GdRuSn4 (I4/mcm)

The starting structure is that of MgRuSn4 (I4/mcm), with Mg replaced by Gd.

VASP relaxed the atoms and the lattice in PBE+U, with PBE PAW potentials (Ru_pv, Sn_d, Gd), a 520 eV cutoff, Gaussian smearing of 0.1 eV, U = 6 eV on Gd f and 6×6×6 k-points along the computed cell's own vectors. The spins are collinear and spin–orbit coupling is left out, so no moment has an orbital part. An atom's moment is the part within a sphere round it, so the atoms' moments needn't add up to the cell's. In a test, a search of spin orders like the one below ended with antiparallel spins for three in four known antiferromagnets, and with parallel ones for seven in eight ferromagnets.

Computing times, on virtual CPUs of a shared Intel Xeon server
Method | k-points | Work | Runs | Total CPU time
PBE+U (VASP) | 6×6×6 | 1 cell of 12 atoms, relaxed | 8 | 19 h
A total includes any relaxation, mostly from another method's geometry, and further runs for band edges, spin states, other properties or references, whose cells and meshes can differ.

The PBE+U formation energy is against the pure elements, each relaxed by the same method, and has no fitted corrections. In a test on known compounds, such values lay typically 0.05 eV per atom from measured enthalpies, and over 0.18 in one case of ten. It doesn't show whether the crystal is stable against other compounds.

The crystal is tetragonal (I4/mcm). Its 12-atom cell in fractional coordinates:
a, b, c = 8.07, 8.07, 8.07 Å; α, β, γ = 130.66°, 130.66°, 72.35°
Ru 0.75 0.75 0
Ru 0.25 0.25 0
Sn 0.6877 0.5065 0.5
Sn 0.5065 0.0065 0.8188
Sn 0.1877 0.6877 0.1812
Sn 0.8123 0.3123 0.8188
Sn 0.4935 0.9935 0.1812
Sn 0.3123 0.4935 0.5
Sn 0.9935 0.8123 0.5
Sn 0.0065 0.1877 0.5
Gd 0.5 0.5 0
Gd 0 0 0

Spin moments in μB, in the same order of atoms:
PBE+U: 0.00 0.00 0.00 0.00 0.00 0.00 0.00 0.00 0.00 0.00 6.95 −6.95

Net spin moment of the 12-atom cell: PBE+U gives 0.00 μB
Formation energy: PBE+U gives −0.320 eV/atom
Volume: PBE+U gives 24.64 Å³ per atom

In PBE+U the state given has antiparallel spins that cancel, and no gap or one of under 0.1 eV. Its spins started with sizes of 7 μB on Gd. The crystal was first relaxed from a start with parallel spins, and two other patterns of signs were then tried at that geometry. The lower lay 6 meV per atom of Gd below the first state, so it was relaxed in its turn and is the one given. The first had parallel spins, with a net moment of 14.39 μB for this cell. So small a difference leaves the true order open. The relaxation kept the symmetry of the atoms and their starting spins. Any distortions of under 0.02 Å were then averaged out.